Sr3Sb4 (Fdd2)

This crystal was modelled from Sr3P4 (Fdd2) by replacing P by Sb.

Structure relaxed by r2SCAN in the program VASP. Also run on that structure: the hybrid HSE06@PBE (GPAW). Relaxed separately: PBEsol (VASP) and the machine-learned potential MACE-MPA-0.

Computing times, on virtual CPUs of a shared Intel Xeon server
Method | k-points | One run
r2SCAN (VASP) | 4×4×4 | not given
PBEsol (VASP) | 4×4×4 | not given
r2SCAN+rVV10 (VASP) | 4×4×4 | not given
HSE06@PBE (GPAW) | 3×3×3 | 13 min on 8 CPUs
MACE-MPA-0 | n/a | under 1 s on 1 CPU
One run is the wall time to compute the 14-atom cell from scratch, at fixed geometry with those k-points, plus any analysis of its bands, orbitals and charges, which differs between methods.

Property | Method and value
Band gap (eV) | r2SCAN gives 0.50, HSE06@PBE gives 0.72, PBEsol gives 0.16
Formation energy (eV/atom) | r2SCAN gives −1.009, PBEsol gives −0.840, MACE-MPA-0 gives −0.810
Volume per atom (Å³) | r2SCAN gives 35.30, PBEsol gives 33.57, MACE-MPA-0 gives 35.09
Bulk modulus (GPa) | MACE-MPA-0 gives 29
Harmonic-mean electron mass (m_e) | r2SCAN gives 0.253
Harmonic-mean hole mass (m_e) | r2SCAN gives 0.78

In r2SCAN the gap is indirect; the valence edge is mainly Sb p; the conduction edge is mainly Sb p and Sr d.

At 0 K, MACE-MPA-0 finds no imaginary vibration in a supercell of 56 atoms.

data_Sr3Sb4
_symmetry_space_group_name_H-M 'Fdd2'
_symmetry_Int_Tables_number 43
_cell_length_a 16.125
_cell_length_b 19.135
_cell_length_c 6.407
_cell_angle_alpha 90
_cell_angle_beta 90
_cell_angle_gamma 90
loop_
_atom_site_label
_atom_site_fract_x
_atom_site_fract_y
_atom_site_fract_z
Sb1 0.1594 0.2429 0.0355
Sb2 0.1685 0.0822 0.4837
Sr1 0.0063 0.1665 0.7275
Sr2 0 0 0.2797

Sr has 8 Sb at 3.40 to 3.61 Å.